Hexagonal HfNb3B8 from first principles

This crystal was derived from HfB2 (P6/mmm) by replacing 75% of the Hf by Nb in an ordered pattern.

How was it computed?
The geometry is from PBEsol (VASP, 520 eV cutoff) under symmetry constraints. Values from the machine-learned potential PET-OMAD-S follow a separate relaxation.

Computing times, on virtual CPUs of a shared server
Method | k-points | One run
PBEsol (VASP) | 10×6×6 | 3 min on 1 CPU
PET-OMAD-S | n/a | under 1 s on 1 CPU
One run is the wall time to compute the 12-atom cell from scratch, at fixed geometry with those k-points, plus any analysis of its bands, orbitals and charges, which differs between methods.

The thermal expansion is from quasi-harmonic theory to first order, for the perfect crystal. Against 85 measured crystals, PBEsol's mean coefficient was typically 8% off in insulators and 12% in metals, mostly too low, and one time in ten a quarter off or more. The phonons were computed in supercells, with k-meshes of their own and a smearing of 0.3 eV. The learned potential's expansion is only a rough guide: typically 10% off PBEsol's, and at times a third or more. A metal's electrons add a small part, which the learned potential leaves out. The heat capacity is that of harmonic phonons and any free electrons at the static lattice, with the work of expansion. Against 97 measured crystals, PBEsol's heat capacity was typically 1.5% off, and one time in ten 5% or more.

What does the calculation predict?
Method | Formation energy (eV/atom) | Volume per atom (Å³) | Mean linear thermal expansion coefficient at 300 K (10⁻⁶/K) | Heat capacity at constant pressure at 300 K (J/(K·mol of atoms))
PBEsol | −0.867 | 9.24 | 5.48 | 16.4
PET-OMAD-S | −0.859 | 9.25 | 5.67 | 16.7

It has no band gap in PBEsol, and the states at the Fermi level are mainly Nb d and B p.

What is known of its stability?
At 0 K, PBEsol finds no imaginary vibration at the zone centre.

Where are the atoms?
{"space_group": "P6/mmm (No. 191)", "abc_angstrom": [6.209, 6.209, 3.321], "angles": [90, 90, 120], "sites": [["B", "2d", 0.3333, 0.6667, 0.5], ["B", "6m", 0.1672, 0.3344, 0.5], ["Nb", "3f", 0, 0.5, 0], ["Hf", "1a", 0, 0, 0]]}